Relaxed structures: Ti3Ta4NbC4

One point defect at a time was put into Ti3Ta4NbC4: Nb vacancy; Ti-on-Ta antisite (site 3 of 4); Ta interstitial. The perfect cell has 48 atoms. Its lattice was held, and the atoms relaxed.

Ti3Ta4NbC4 (P3m1), relaxed in r2SCAN+SOC:
{"group": "P3m1", "cell": {"a": 3.091, "c": 19.721}, "sites": [["C", "1a", 0, 0, 0.0009], ["C", "1a", 0, 0, 0.2479], ["C", "1a", 0, 0, 0.5012], ["C", "1a", 0, 0, 0.7497], ["Nb", "1b", "1/3", "2/3", 0.4368], ["Ta", "1b", "1/3", "2/3", 0.9375], ["Ta", "1c", "2/3", "1/3", 0.3109], ["Ta", "1c", "2/3", "1/3", 0.5646], ["Ta", "1c", "2/3", "1/3", 0.8129], ["Ti", "1b", "1/3", "2/3", 0.188], ["Ti", "1b", "1/3", "2/3", 0.6889], ["Ti", "1c", "2/3", "1/3", 0.0607]]}

A neutral Nb vacancy in Ti3Ta4NbC4 (P3m1), 48-atom cell, relaxed in r2SCAN:
{"group": "P3m1", "cell": {"a": 6.183, "c": 19.727}, "sites": [["C", "1b", "1/3", "2/3", 0.0011], ["C", "1b", "1/3", "2/3", 0.2497], ["C", "1b", "1/3", "2/3", 0.4994], ["C", "1b", "1/3", "2/3", 0.7493], ["C", "3d", 0.3334, 0.1667, 0.0009], ["C", "3d", 0.3337, 0.1669, 0.7489], ["C", "3d", 0.3341, 0.167, 0.248], ["C", "3d", 0.3442, 0.1721, 0.5025], ["Nb", "3d", 0.5038, 0.0077, 0.4383], ["Ta", "1a", 0, 0, 0.9373], ["Ta", "1c", "2/3", "1/3", 0.3125], ["Ta", "1c", "2/3", "1/3", 0.5695], ["Ta", "1c", "2/3", "1/3", 0.8128], ["Ta", "3d", 0.0002, 0.5001, 0.9375], ["Ta", "3d", 0.164, 0.328, 0.5607], ["Ta", "3d", 0.1658, 0.3316, 0.3114], ["Ta", "3d", 0.1665, 0.333, 0.8121], ["Ti", "1a", 0, 0, 0.1882], ["Ti", "1a", 0, 0, 0.6879], ["Ti", "1c", "2/3", "1/3", 0.0608], ["Ti", "3d", 0.1665, 0.333, 0.0608], ["Ti", "3d", 0.5001, 0.0001, 0.1889], ["Ti", "3d", 0.5006, 0.0011, 0.6882]]}

A neutral Nb vacancy in Ti3Ta4NbC4 (P3m1), 48-atom cell, relaxed in PBEsol:
{"group": "P3m1", "cell": {"a": 6.144, "c": 19.6}, "sites": [["C", "1b", "1/3", "2/3", 0.0017], ["C", "1b", "1/3", "2/3", 0.2491], ["C", "1b", "1/3", "2/3", 0.4994], ["C", "1b", "1/3", "2/3", 0.7488], ["C", "3d", 0.3333, 0.1666, 0.0015], ["C", "3d", 0.3337, 0.1669, 0.7485], ["C", "3d", 0.3339, 0.167, 0.2478], ["C", "3d", 0.3424, 0.1712, 0.5018], ["Nb", "3d", 0.5038, 0.0076, 0.4383], ["Ta", "1a", 0, 0, 0.9377], ["Ta", "1c", "2/3", "1/3", 0.3121], ["Ta", "1c", "2/3", "1/3", 0.5693], ["Ta", "1c", "2/3", "1/3", 0.8125], ["Ta", "3d", 0.0001, 0.5, 0.9379], ["Ta", "3d", 0.1643, 0.3287, 0.5611], ["Ta", "3d", 0.1661, 0.3322, 0.3114], ["Ta", "3d", 0.1666, 0.3332, 0.8119], ["Ti", "1a", 0, 0, 0.1883], ["Ti", "1a", 0, 0, 0.6882], ["Ti", "1c", "2/3", "1/3", 0.061], ["Ti", "3d", 0.0002, 0.5001, 0.1889], ["Ti", "3d", 0.1665, 0.3331, 0.0612], ["Ti", "3d", 0.5006, 0.0012, 0.688]]}

A neutral Ti-on-Ta antisite (site 3 of 4) in Ti3Ta4NbC4 (P3m1), 48-atom cell, relaxed in r2SCAN:
{"group": "P3m1", "cell": {"a": 6.183, "c": 19.727}, "sites": [["C", "1c", "2/3", "1/3", 0.0009], ["C", "1c", "2/3", "1/3", 0.248], ["C", "1c", "2/3", "1/3", 0.5015], ["C", "1c", "2/3", "1/3", 0.7496], ["C", "3d", 0.1666, 0.3331, 0.5016], ["C", "3d", 0.1666, 0.3333, 0.001], ["C", "3d", 0.1667, 0.3333, 0.248], ["C", "3d", 0.1667, 0.3334, 0.7493], ["Nb", "1b", "1/3", "2/3", 0.4365], ["Nb", "3d", 0.3327, 0.1663, 0.4374], ["Ta", "1a", 0, 0, 0.311], ["Ta", "1a", 0, 0, 0.8124], ["Ta", "1b", "1/3", "2/3", 0.9377], ["Ta", "3d", 0, 0.5, 0.3111], ["Ta", "3d", 0.0004, 0.5002, 0.8127], ["Ta", "3d", 0.0013, 0.5007, 0.5645], ["Ta", "3d", 0.3332, 0.1666, 0.9375], ["Ti", "1a", 0, 0, 0.0608], ["Ti", "1a", 0, 0, 0.5621], ["Ti", "1b", "1/3", "2/3", 0.1881], ["Ti", "1b", "1/3", "2/3", 0.6886], ["Ti", "3d", 0.3334, 0.1667, 0.1881], ["Ti", "3d", 0.3362, 0.1681, 0.689], ["Ti", "3d", 0.5001, 0.0001, 0.0607]]}

A neutral Ti-on-Ta antisite (site 3 of 4) in Ti3Ta4NbC4 (P3m1), 48-atom cell, relaxed in PBEsol:
{"group": "P3m1", "cell": {"a": 6.144, "c": 19.6}, "sites": [["C", "1c", "2/3", "1/3", 0.0015], ["C", "1c", "2/3", "1/3", 0.2475], ["C", "1c", "2/3", "1/3", 0.5014], ["C", "1c", "2/3", "1/3", 0.7492], ["C", "3d", 0.1664, 0.3327, 0.5015], ["C", "3d", 0.1666, 0.3333, 0.0016], ["C", "3d", 0.1667, 0.3333, 0.2475], ["C", "3d", 0.1667, 0.3334, 0.7489], ["Nb", "1b", "1/3", "2/3", 0.4368], ["Nb", "3d", 0.3326, 0.1663, 0.4375], ["Ta", "1a", 0, 0, 0.3109], ["Ta", "1a", 0, 0, 0.8122], ["Ta", "1b", "1/3", "2/3", 0.9381], ["Ta", "3d", 0, 0.5, 0.3109], ["Ta", "3d", 0.0003, 0.5001, 0.8125], ["Ta", "3d", 0.0015, 0.5008, 0.5645], ["Ta", "3d", 0.3332, 0.1666, 0.9379], ["Ti", "1a", 0, 0, 0.0612], ["Ti", "1a", 0, 0, 0.562], ["Ti", "1b", "1/3", "2/3", 0.188], ["Ti", "1b", "1/3", "2/3", 0.6887], ["Ti", "3d", 0.3333, 0.1667, 0.1879], ["Ti", "3d", 0.3355, 0.1678, 0.6889], ["Ti", "3d", 0.5001, 0.0001, 0.0611]]}

A neutral Ta interstitial in Ti3Ta4NbC4 (P3m1), 48-atom cell, relaxed in r2SCAN:
{"group": "P3m1", "cell": {"a": 6.183, "c": 19.727}, "sites": [["C", "1b", "1/3", "2/3", 0.0026], ["C", "1b", "1/3", "2/3", 0.2464], ["C", "1b", "1/3", "2/3", 0.5034], ["C", "1b", "1/3", "2/3", 0.7473], ["C", "3d", 0.3262, 0.1631, 0.255], ["C", "3d", 0.3331, 0.1666, 0.503], ["C", "3d", 0.3336, 0.1668, 0.7476], ["C", "3d", 0.3404, 0.1702, 0.994], ["Nb", "1a", 0, 0, 0.4384], ["Nb", "3d", 0.001, 0.5005, 0.4397], ["Ta", "1a", 0, 0, 0.9296], ["Ta", "1b", "1/3", "2/3", 0.1246], ["Ta", "1c", "2/3", "1/3", 0.3191], ["Ta", "1c", "2/3", "1/3", 0.5659], ["Ta", "1c", "2/3", "1/3", 0.811], ["Ta", "3d", 0.0029, 0.5014, 0.9339], ["Ta", "3d", 0.1664, 0.3327, 0.5659], ["Ta", "3d", 0.167, 0.3341, 0.8099], ["Ta", "3d", 0.168, 0.336, 0.3146], ["Ti", "1a", 0, 0, 0.1892], ["Ti", "1a", 0, 0, 0.6872], ["Ti", "1c", "2/3", "1/3", 0.0596], ["Ti", "3d", 0.1503, 0.3005, 0.0522], ["Ti", "3d", 0.5004, 0.0007, 0.6873], ["Ti", "3d", 0.5164, 0.0327, 0.1968]]}

A neutral Ta interstitial in Ti3Ta4NbC4 (P3m1), 48-atom cell, relaxed in PBEsol:
{"group": "P3m1", "cell": {"a": 6.144, "c": 19.6}, "sites": [["C", "1a", 0, 0, 0.0029], ["C", "1a", 0, 0, 0.2462], ["C", "1a", 0, 0, 0.5034], ["C", "1a", 0, 0, 0.7467], ["C", "3d", 0.0003, 0.5002, 0.747], ["C", "3d", 0.0072, 0.5036, 0.994], ["C", "3d", 0.5001, 0.0002, 0.503], ["C", "3d", 0.5036, 0.0073, 0.2551], ["Nb", "1c", "2/3", "1/3", 0.4389], ["Nb", "3d", 0.1661, 0.3323, 0.4401], ["Ta", "1a", 0, 0, 0.1246], ["Ta", "1b", "1/3", "2/3", 0.3191], ["Ta", "1b", "1/3", "2/3", 0.5659], ["Ta", "1b", "1/3", "2/3", 0.8106], ["Ta", "1c", "2/3", "1/3", 0.9298], ["Ta", "3d", 0.1648, 0.3296, 0.9339], ["Ta", "3d", 0.3298, 0.1649, 0.315], ["Ta", "3d", 0.3325, 0.1663, 0.8095], ["Ta", "3d", 0.3339, 0.167, 0.5661], ["Ti", "1b", "1/3", "2/3", 0.059], ["Ti", "1c", "2/3", "1/3", 0.1899], ["Ti", "1c", "2/3", "1/3", 0.6871], ["Ti", "3d", 0.167, 0.334, 0.6872], ["Ti", "3d", 0.1829, 0.3658, 0.197], ["Ti", "3d", 0.3659, 0.183, 0.0522]]}

A neutral Ta interstitial in Ti3Ta4NbC4 (P3m1), 48-atom cell, relaxed in r2SCAN+SOC:
{"group": "P3m1", "cell": {"a": 6.181, "c": 19.721}, "sites": [["C", "1a", 0, 0, 0.0025], ["C", "1a", 0, 0, 0.2465], ["C", "1a", 0, 0, 0.5034], ["C", "1a", 0, 0, 0.7474], ["C", "3d", 0.0002, 0.5001, 0.7476], ["C", "3d", 0.0072, 0.5036, 0.9939], ["C", "3d", 0.5001, 0.0002, 0.503], ["C", "3d", 0.5036, 0.0072, 0.255], ["Nb", "1c", "2/3", "1/3", 0.4385], ["Nb", "3d", 0.1662, 0.3324, 0.4397], ["Ta", "1a", 0, 0, 0.1246], ["Ta", "1b", "1/3", "2/3", 0.3191], ["Ta", "1b", "1/3", "2/3", 0.5658], ["Ta", "1b", "1/3", "2/3", 0.811], ["Ta", "1c", "2/3", "1/3", 0.9296], ["Ta", "3d", 0.1652, 0.3304, 0.9338], ["Ta", "3d", 0.3306, 0.1653, 0.3147], ["Ta", "3d", 0.3326, 0.1663, 0.8099], ["Ta", "3d", 0.3339, 0.1669, 0.5659], ["Ti", "1b", "1/3", "2/3", 0.0595], ["Ti", "1c", "2/3", "1/3", 0.1892], ["Ti", "1c", "2/3", "1/3", 0.6872], ["Ti", "3d", 0.167, 0.334, 0.6874], ["Ti", "3d", 0.183, 0.366, 0.1969], ["Ti", "3d", 0.3661, 0.183, 0.0521]]}
